Tetragonal BaYSb from first principles

BaYSb was built from BaYBi (I4/mmm) by replacing Bi by Sb.

How was it computed?
We optimised the atoms and lattice with plane-wave r2SCAN in VASP, keeping the symmetry. We then ran the hybrid HSE06 (VASP) on the result. For comparison we relaxed it with PBEsol (VASP) and the machine-learned potential PET-MAD-S 1.6.

Computing times, on virtual CPUs of a shared Intel Xeon server
Method | k-points | One run
r2SCAN (VASP) | 7×7×7 | 2.8 min on 4 CPUs
PBEsol (VASP) | 7×7×7 | 4.9 min on 1 CPU
LAK (VASP) | 7×7×7 | 23 min on 1 CPU
HSE06 (VASP) | 6×6×6 | 11 min on 16 CPUs
PET-MAD-S 1.6 | n/a | under 1 s on 1 CPU
One run is the wall time to compute the 6-atom cell from scratch, at fixed geometry with those k-points, plus any analysis of its bands, orbitals and charges, which differs between methods. HSE06 (VASP) takes its exact exchange from every second k-point along each axis.

HSE06 tends to make a metal's bands too wide and its moments too large, so a GGA is often nearer to measurement. The density of states is a broadened average over interpolated bands, and can be 20% or more from the value at the Fermi level itself.

What does the calculation predict?
Method | Formation energy (eV/atom) | Volume per atom (Å³) | Bulk modulus (GPa) | Density of states at E_F (states/eV per atom)
r2SCAN | −1.012 | 36.40 | n/a | 1.29
HSE06 | n/a | n/a | n/a | 0.84
PBEsol | −0.876 | 34.39 | n/a | 1.36
PET-MAD-S 1.6 | −1.068 | 35.97 | 38 | n/a

It has no band gap in r2SCAN, and the states at the Fermi level are mainly Y d. It has none in HSE06 either. GAM in the program VASP disagrees on the formation energy, giving −0.507 eV/atom.

What is known of its stability?
At 0 K, PET-MAD-S 1.6 finds no imaginary vibration in a supercell of 24 atoms.

Where are the atoms?
The crystal is tetragonal (I4/mmm). Its primitive cell in JSON:
{"lattice_angstrom": [[0.0, -4.9212, 0.0], [-4.9212, 0.0, 0.0], [2.4606, -2.4606, -9.0167]], "species": ["Y", "Y", "Ba", "Ba", "Sb", "Sb"], "fractional": [[0.5, 0.0, 0.0], [0.0, 0.5, 0.0], [0.1758, 0.8242, 0.6484], [0.8242, 0.1758, 0.3516], [0.3818, 0.6182, 0.2364], [0.6182, 0.3818, 0.7636]]}